Relaxed structures: Ga3N2As

In Ga3N2As, one Ga atom in 24 (next to 4 N) was replaced by Mg, Si or Mn. All runs used one cell of 48 atoms, in which the atoms and the lattice relaxed.

Ga3N2As (P63mc), relaxed in r2SCAN+rVV10:
{"group": "P6_3mc", "cell": {"a": 3.424, "c": 17.218}, "sites": [["As", "2b", "1/3", "2/3", 0.8785], ["Ga", "2b", "1/3", "2/3", 0.0206], ["Ga", "2b", "1/3", "2/3", 0.3105], ["Ga", "2b", "1/3", "2/3", 0.6657], ["N", "2b", "1/3", "2/3", 0.1974], ["N", "2b", "1/3", "2/3", 0.5522]]}

Mg substituting for Ga (next to 4 N) in Ga3N2As (P63mc), 1 in 24, relaxed in r2SCAN:
{"group": "P3m1", "cell": {"a": 6.86, "c": 17.266}, "sites": [["As", "1a", 0, 0, 0.876], ["As", "1c", "2/3", "1/3", 0.3789], ["As", "3d", 0.1672, 0.3344, 0.3781], ["As", "3d", 0.5005, 0.0011, 0.8796], ["Ga", "1a", 0, 0, 0.0185], ["Ga", "1a", 0, 0, 0.3109], ["Ga", "1c", "2/3", "1/3", 0.1654], ["Ga", "1c", "2/3", "1/3", 0.5231], ["Ga", "1c", "2/3", "1/3", 0.8094], ["Ga", "3d", 0.008, 0.504, 0.6665], ["Ga", "3d", 0.1643, 0.3285, 0.5217], ["Ga", "3d", 0.1663, 0.3325, 0.1654], ["Ga", "3d", 0.1693, 0.3385, 0.8092], ["Ga", "3d", 0.5001, 0.0003, 0.0203], ["Ga", "3d", 0.5002, 0.0004, 0.3102], ["Mg", "1a", 0, 0, 0.6683], ["N", "1a", 0, 0, 0.1975], ["N", "1a", 0, 0, 0.5481], ["N", "1c", "2/3", "1/3", 0.0526], ["N", "1c", "2/3", "1/3", 0.6975], ["N", "3d", 0.1664, 0.3328, 0.0522], ["N", "3d", 0.174, 0.3481, 0.6988], ["N", "3d", 0.5, 0, 0.5523], ["N", "3d", 0.5001, 0.0002, 0.1969]]}

Mg substituting for Ga (next to 4 N) in Ga3N2As (P63mc), 1 in 24, relaxed in PBEsol:
{"group": "P3m1", "cell": {"a": 6.785, "c": 17.605}, "sites": [["As", "1a", 0, 0, 0.8782], ["As", "1c", "2/3", "1/3", 0.3809], ["As", "3d", 0.1675, 0.335, 0.3798], ["As", "3d", 0.5011, 0.0023, 0.8809], ["Ga", "1a", 0, 0, 0.0215], ["Ga", "1a", 0, 0, 0.3076], ["Ga", "1c", "2/3", "1/3", 0.1647], ["Ga", "1c", "2/3", "1/3", 0.5252], ["Ga", "1c", "2/3", "1/3", 0.806], ["Ga", "3d", 0.0001, 0.5, 0.0226], ["Ga", "3d", 0.0068, 0.5034, 0.6659], ["Ga", "3d", 0.1649, 0.3297, 0.5236], ["Ga", "3d", 0.1663, 0.3327, 0.1648], ["Ga", "3d", 0.1691, 0.3383, 0.8065], ["Ga", "3d", 0.5006, 0.0012, 0.3068], ["Mg", "1a", 0, 0, 0.667], ["N", "1a", 0, 0, 0.1971], ["N", "1a", 0, 0, 0.5482], ["N", "1c", "2/3", "1/3", 0.0527], ["N", "1c", "2/3", "1/3", 0.6964], ["N", "3d", 0.0004, 0.5002, 0.5531], ["N", "3d", 0.1664, 0.3328, 0.0526], ["N", "3d", 0.1735, 0.3471, 0.6984], ["N", "3d", 0.5001, 0.0002, 0.1965]]}

Mg substituting for Ga (next to 4 N) in Ga3N2As (P63mc), 1 in 24, relaxed in r2SCAN+rVV10:
{"group": "P3m1", "cell": {"a": 6.838, "c": 17.231}, "sites": [["As", "1a", 0, 0, 0.8762], ["As", "1c", "2/3", "1/3", 0.3791], ["As", "3d", 0.1672, 0.3344, 0.3783], ["As", "3d", 0.5005, 0.0011, 0.8798], ["Ga", "1a", 0, 0, 0.0186], ["Ga", "1a", 0, 0, 0.3108], ["Ga", "1c", "2/3", "1/3", 0.1655], ["Ga", "1c", "2/3", "1/3", 0.5231], ["Ga", "1c", "2/3", "1/3", 0.8094], ["Ga", "3d", 0.0076, 0.5038, 0.6664], ["Ga", "3d", 0.1643, 0.3287, 0.5218], ["Ga", "3d", 0.1663, 0.3325, 0.1654], ["Ga", "3d", 0.1692, 0.3385, 0.8091], ["Ga", "3d", 0.5001, 0.0003, 0.0204], ["Ga", "3d", 0.5002, 0.0004, 0.3101], ["Mg", "1a", 0, 0, 0.6683], ["N", "1a", 0, 0, 0.1974], ["N", "1a", 0, 0, 0.5481], ["N", "1c", "2/3", "1/3", 0.0525], ["N", "1c", "2/3", "1/3", 0.6974], ["N", "3d", 0.1664, 0.3328, 0.0521], ["N", "3d", 0.1739, 0.3478, 0.6986], ["N", "3d", 0.5, 0, 0.5522], ["N", "3d", 0.5001, 0.0002, 0.1969]]}

Si substituting for Ga (next to 4 N) in Ga3N2As (P63mc), 1 in 24, relaxed in r2SCAN:
{"group": "P3m1", "cell": {"a": 6.886, "c": 17.201}, "sites": [["As", "1a", 0, 0, 0.8823], ["As", "1c", "2/3", "1/3", 0.3778], ["As", "3d", 0.0046, 0.5023, 0.875], ["As", "3d", 0.1657, 0.3315, 0.3796], ["Ga", "1a", 0, 0, 0.0233], ["Ga", "1a", 0, 0, 0.3104], ["Ga", "1c", "2/3", "1/3", 0.1656], ["Ga", "1c", "2/3", "1/3", 0.5195], ["Ga", "1c", "2/3", "1/3", 0.8115], ["Ga", "3d", 0.0003, 0.5002, 0.0198], ["Ga", "3d", 0.0014, 0.5007, 0.3115], ["Ga", "3d", 0.1615, 0.3231, 0.8088], ["Ga", "3d", 0.1674, 0.3348, 0.1659], ["Ga", "3d", 0.1684, 0.3367, 0.5222], ["Ga", "3d", 0.5041, 0.0082, 0.6658], ["N", "1a", 0, 0, 0.1973], ["N", "1a", 0, 0, 0.56], ["N", "1c", "2/3", "1/3", 0.0514], ["N", "1c", "2/3", "1/3", 0.6979], ["N", "3d", 0.0004, 0.5002, 0.5527], ["N", "3d", 0.0004, 0.5002, 0.1983], ["N", "3d", 0.1478, 0.2956, 0.6947], ["N", "3d", 0.1672, 0.3343, 0.0522], ["Si", "1a", 0, 0, 0.6639]]}

Si substituting for Ga (next to 4 N) in Ga3N2As (P63mc), 1 in 24, relaxed in PBEsol:
{"group": "P3m1", "cell": {"a": 6.863, "c": 17.239}, "sites": [["As", "1a", 0, 0, 0.883], ["As", "1c", "2/3", "1/3", 0.3784], ["As", "3d", 0.0055, 0.5028, 0.8755], ["As", "3d", 0.1655, 0.3309, 0.3801], ["Ga", "1a", 0, 0, 0.0238], ["Ga", "1a", 0, 0, 0.3096], ["Ga", "1c", "2/3", "1/3", 0.1656], ["Ga", "1c", "2/3", "1/3", 0.5201], ["Ga", "1c", "2/3", "1/3", 0.8114], ["Ga", "3d", 0.0001, 0.5001, 0.02], ["Ga", "3d", 0.0016, 0.5008, 0.3111], ["Ga", "3d", 0.1613, 0.3227, 0.8081], ["Ga", "3d", 0.1675, 0.335, 0.1659], ["Ga", "3d", 0.1684, 0.3369, 0.5225], ["Ga", "3d", 0.5038, 0.0076, 0.6659], ["N", "1a", 0, 0, 0.1967], ["N", "1a", 0, 0, 0.5597], ["N", "1c", "2/3", "1/3", 0.0513], ["N", "1c", "2/3", "1/3", 0.6981], ["N", "3d", 0.0004, 0.5002, 0.5527], ["N", "3d", 0.0005, 0.5003, 0.1981], ["N", "3d", 0.1484, 0.2969, 0.6943], ["N", "3d", 0.1672, 0.3344, 0.0521], ["Si", "1a", 0, 0, 0.6637]]}

Si substituting for Ga (next to 4 N) in Ga3N2As (P63mc), 1 in 24, relaxed in r2SCAN+rVV10:
{"group": "P3m1", "cell": {"a": 6.861, "c": 17.163}, "sites": [["As", "1a", 0, 0, 0.8825], ["As", "1c", "2/3", "1/3", 0.3782], ["As", "3d", 0.0046, 0.5023, 0.8753], ["As", "3d", 0.1657, 0.3314, 0.3798], ["Ga", "1a", 0, 0, 0.0233], ["Ga", "1a", 0, 0, 0.3102], ["Ga", "1c", "2/3", "1/3", 0.1656], ["Ga", "1c", "2/3", "1/3", 0.5198], ["Ga", "1c", "2/3", "1/3", 0.8114], ["Ga", "3d", 0.0003, 0.5001, 0.0197], ["Ga", "3d", 0.0013, 0.5007, 0.3114], ["Ga", "3d", 0.1616, 0.3233, 0.8087], ["Ga", "3d", 0.1674, 0.3348, 0.1659], ["Ga", "3d", 0.1684, 0.3367, 0.5222], ["Ga", "3d", 0.5037, 0.0074, 0.666], ["N", "1a", 0, 0, 0.1971], ["N", "1a", 0, 0, 0.5598], ["N", "1c", "2/3", "1/3", 0.0513], ["N", "1c", "2/3", "1/3", 0.6978], ["N", "3d", 0.0003, 0.5002, 0.1981], ["N", "3d", 0.0004, 0.5002, 0.5527], ["N", "3d", 0.1481, 0.2962, 0.6945], ["N", "3d", 0.1672, 0.3344, 0.0521], ["Si", "1a", 0, 0, 0.6638]]}

Mn substituting for Ga (next to 4 N) in Ga3N2As (P63mc), 1 in 24, spin-polarized, relaxed in r2SCAN:
{"group": "P3m1", "cell": {"a": 6.865, "c": 17.266}, "sites": [["As", "1a", 0, 0, 0.8761], ["As", "1c", "2/3", "1/3", 0.3787], ["As", "3d", 0.1672, 0.3344, 0.378], ["As", "3d", 0.5005, 0.0011, 0.8797], ["Ga", "1a", 0, 0, 0.0188], ["Ga", "1a", 0, 0, 0.311], ["Ga", "1c", "2/3", "1/3", 0.1656], ["Ga", "1c", "2/3", "1/3", 0.5226], ["Ga", "1c", "2/3", "1/3", 0.8095], ["Ga", "3d", 0.0069, 0.5035, 0.6662], ["Ga", "3d", 0.1646, 0.3293, 0.5215], ["Ga", "3d", 0.1663, 0.3326, 0.1655], ["Ga", "3d", 0.1692, 0.3383, 0.8091], ["Ga", "3d", 0.5002, 0.0003, 0.0206], ["Ga", "3d", 0.5002, 0.0003, 0.3103], ["Mn", "1a", 0, 0, 0.6695], ["N", "1a", 0, 0, 0.1975], ["N", "1a", 0, 0, 0.5478], ["N", "1c", "2/3", "1/3", 0.0527], ["N", "1c", "2/3", "1/3", 0.6975], ["N", "3d", 0.1664, 0.3329, 0.0523], ["N", "3d", 0.1756, 0.3512, 0.6988], ["N", "3d", 0.5001, 0.0002, 0.5521], ["N", "3d", 0.5001, 0.0002, 0.197]]}

Mn substituting for Ga (next to 4 N) in Ga3N2As (P63mc), 1 in 24, spin-polarized, relaxed in PBEsol:
{"group": "P3m1", "cell": {"a": 6.789, "c": 17.579}, "sites": [["As", "1a", 0, 0, 0.8785], ["As", "1c", "2/3", "1/3", 0.3804], ["As", "3d", 0.1672, 0.3345, 0.3801], ["As", "3d", 0.5004, 0.0008, 0.8804], ["Ga", "1a", 0, 0, 0.0215], ["Ga", "1a", 0, 0, 0.3078], ["Ga", "1c", "2/3", "1/3", 0.1648], ["Ga", "1c", "2/3", "1/3", 0.5245], ["Ga", "1c", "2/3", "1/3", 0.8067], ["Ga", "3d", 0, 0.5, 0.0224], ["Ga", "3d", 0.0046, 0.5023, 0.6657], ["Ga", "3d", 0.1651, 0.3302, 0.5241], ["Ga", "3d", 0.1664, 0.3329, 0.1648], ["Ga", "3d", 0.1681, 0.3363, 0.806], ["Ga", "3d", 0.5001, 0.0002, 0.3071], ["Mn", "1a", 0, 0, 0.6679], ["N", "1a", 0, 0, 0.1971], ["N", "1a", 0, 0, 0.5496], ["N", "1c", "2/3", "1/3", 0.0527], ["N", "1c", "2/3", "1/3", 0.6968], ["N", "3d", 0.1665, 0.333, 0.0526], ["N", "3d", 0.1735, 0.347, 0.6977], ["N", "3d", 0.5, 0, 0.553], ["N", "3d", 0.5001, 0.0002, 0.1966]]}

Mn substituting for Ga (next to 4 N) in Ga3N2As (P63mc), 1 in 24, spin-polarized, relaxed in r2SCAN+rVV10:
{"group": "P3m1", "cell": {"a": 6.842, "c": 17.226}, "sites": [["As", "1a", 0, 0, 0.8763], ["As", "1c", "2/3", "1/3", 0.3789], ["As", "3d", 0.1672, 0.3344, 0.3783], ["As", "3d", 0.5005, 0.0009, 0.8798], ["Ga", "1a", 0, 0, 0.0187], ["Ga", "1a", 0, 0, 0.3109], ["Ga", "1c", "2/3", "1/3", 0.1656], ["Ga", "1c", "2/3", "1/3", 0.5225], ["Ga", "1c", "2/3", "1/3", 0.8095], ["Ga", "3d", 0.0065, 0.5033, 0.6661], ["Ga", "3d", 0.1647, 0.3294, 0.5216], ["Ga", "3d", 0.1663, 0.3326, 0.1655], ["Ga", "3d", 0.1691, 0.3381, 0.809], ["Ga", "3d", 0.5001, 0.0002, 0.3102], ["Ga", "3d", 0.5002, 0.0003, 0.0205], ["Mn", "1a", 0, 0, 0.6696], ["N", "1a", 0, 0, 0.1975], ["N", "1a", 0, 0, 0.5479], ["N", "1c", "2/3", "1/3", 0.0526], ["N", "1c", "2/3", "1/3", 0.6974], ["N", "3d", 0.1664, 0.3328, 0.0522], ["N", "3d", 0.1755, 0.351, 0.6986], ["N", "3d", 0.5001, 0.0002, 0.552], ["N", "3d", 0.5001, 0.0002, 0.1969]]}
